Crystal record: Ni3Sb4O6F6 (I-43m)

The starting structure is Crystallography Open Database 4001987.

VASP relaxed the atoms and the lattice in PBE+U, with PBE PAW potentials (O, F, Ni_pv, Sb), a 520 eV cutoff, Gaussian smearing of 0.05 eV, U = 6.2 eV on Ni d and 4×4×4 k-points along the computed cell's own vectors. r2SCAN was run once at that geometry, with no U, from the same starting spins. The spins are collinear and spin–orbit coupling is left out, so no moment has an orbital part. An atom's moment is the part within a sphere round it, so the atoms' moments needn't add up to the cell's. In a test, such moments on V to Ni lay typically 0.2 to 0.4 μB from measured ordered moments. In a test, a search of spin orders like the one below ended with antiparallel spins for three in four known antiferromagnets, and with parallel ones for seven in eight ferromagnets.

Computing times, on virtual CPUs of a shared server
Method | k-points | Work | Runs | Total CPU time
PBE+U (VASP) | 4×4×4 | 1 cell of 19 atoms, relaxed | 5 | 68 min
r2SCAN (VASP) | 4×4×4 | 1 cell of 19 atoms, fixed geometry | 1 | 63 min
A total includes any relaxation, mostly from another method's geometry, and further runs for band edges, spin states, other properties or references, whose cells and meshes can differ.

The PBE+U formation energy is against the pure elements, each relaxed by the same method but with no U on Ni. It includes the fitted corrections of Wang et al. (2021) that the Materials Project uses: −0.687 eV for each O, −0.462 eV for each F and −2.541 eV for each Ni. In a test on known compounds, such values lay typically 0.05 eV per atom from measured enthalpies, and over 0.18 in one case of ten. It doesn't show whether the crystal is stable against other compounds.

Property | Method and value
Net spin moment of the 19-atom cell | PBE+U gives 2.00 μB, r2SCAN gives 2.00 μB
Formation energy | PBE+U gives −2.047 eV/atom
Volume | PBE+U gives 14.49 Å³ per atom

In PBE+U the state given has antiparallel spins that don't cancel, and a gap at the computed k-points. Its spins started with sizes of 3 μB on Ni. The crystal was first relaxed from a start with parallel spins, and one other pattern of signs was then tried at that geometry. That lay 24 meV per atom of Ni below the first state, so it was relaxed in its turn and is the one given. The first had parallel spins, with a net moment of 6.00 μB for this cell. An order that wasn't tried may lie lower. The relaxation kept the symmetry of the atoms and their starting spins. Any distortions of under 0.02 Å were then averaged out.

The crystal is cubic (I-43m). Its 19-atom cell in JSON:
{"lattice_angstrom": [[-4.0982, 4.0982, 4.0982], [4.0982, -4.0982, 4.0982], [4.0982, 4.0982, -4.0982]], "species": ["O", "O", "O", "O", "O", "O", "F", "F", "F", "F", "F", "F", "Ni", "Ni", "Ni", "Sb", "Sb", "Sb", "Sb"], "fractional": [[0.0, 0.7479, 0.7479], [0.2521, 0.0, 0.2521], [0.0, 0.2521, 0.2521], [0.7479, 0.0, 0.7479], [0.2521, 0.2521, 0.0], [0.7479, 0.7479, 0.0], [0.25, 0.75, 0.5], [0.75, 0.25, 0.5], [0.5, 0.25, 0.75], [0.5, 0.75, 0.25], [0.75, 0.5, 0.25], [0.25, 0.5, 0.75], [0.0, 0.5, 0.5], [0.5, 0.0, 0.5], [0.5, 0.5, 0.0], [0.3239, 0.0, 0.0], [0.0, 0.0, 0.3239], [0.0, 0.3239, 0.0], [0.6761, 0.6761, 0.6761]]}

Spin moments in μB, in the same order of atoms:
PBE+U: 0.02 0.02 0.02 0.02 −0.02 −0.02 0.04 0.04 0.00 0.00 0.00 0.00 1.83 1.83 −1.81 0.00 0.00 0.00 0.00
r2SCAN: 0.03 0.03 0.03 0.03 −0.03 −0.03 0.06 0.06 0.00 0.00 0.00 0.00 1.74 1.74 −1.71 0.00 0.00 0.00 0.00

The measured lattice constant a is 8.0778 Å at 293 K (Hu et al., 2014), while PBE+U gives 8.196 Å.